Crystal record: InAlGa3N5 (P2/m)

This crystal was modelled from InAl4N5 (R-3m; itself made from AlN by substitution) by replacing 75% of the Al by Ga in an ordered pattern.

Method
Structure relaxed by PBEsol in the program VASP. Also run on that structure: the hybrid HSE06@PBE (GPAW). Relaxed separately: the machine-learned potential MACE-MPA-0+D3(BJ).

Computing times, on virtual CPUs of a shared server
Method | k-points | One run
PBEsol (VASP) | 7×4×2 | not given
HSE06@PBE (GPAW) | 4×2×1 | 82 s on 4 CPUs
MACE-MPA-0+D3(BJ) | n/a | 1 s on 1 CPU
One run is the wall time to compute the 20-atom cell from scratch, at fixed geometry with those k-points, plus any analysis of its bands, orbitals and charges, which differs between methods.

Structure
data_InAlGa3N5
_symmetry_space_group_name_H-M 'P2/m'
_symmetry_Int_Tables_number 10
_cell_length_a 5.236
_cell_length_b 3.022
_cell_length_c 12.529
_cell_angle_alpha 90
_cell_angle_beta 98.02
_cell_angle_gamma 90
loop_
_atom_site_label
_atom_site_fract_x
_atom_site_fract_y
_atom_site_fract_z
N1 0.2062 0.5 0.1169
N2 0.7051 0 0.1159
N3 0.6098 0.5 0.3111
N4 0.0973 0 0.309
N5 0.5 0 0.5
N6 0 0.5 0.5
Ga1 0.4046 0 0.2116
Ga2 0.0967 0.5 0.7894
Ga3 0.3009 0.5 0.404
Al1 0.1978 0 0.5951
In1 0 0 0
In2 0.5 0.5 0

Properties
Method | Band gap (eV) | Formation energy (eV/atom) | Volume per atom (Å³) | Bulk modulus (GPa)
PBEsol | 0.62 | −0.302 | 9.81 | n/a
HSE06@PBE | 1.82 | n/a | n/a | n/a
MACE-MPA-0+D3(BJ) | n/a | −0.316 | 9.85 | 218

In PBEsol the gap is indirect; the valence edge is mainly N p; the conduction edge is mainly Ga s.

Stability
At 0 K, MACE-MPA-0+D3(BJ) finds no imaginary vibration in a supercell of 80 atoms. Its PBEsol energy of mixing from InAl4N5 and InGa4N5 in the R-3m structure is +12 meV/atom.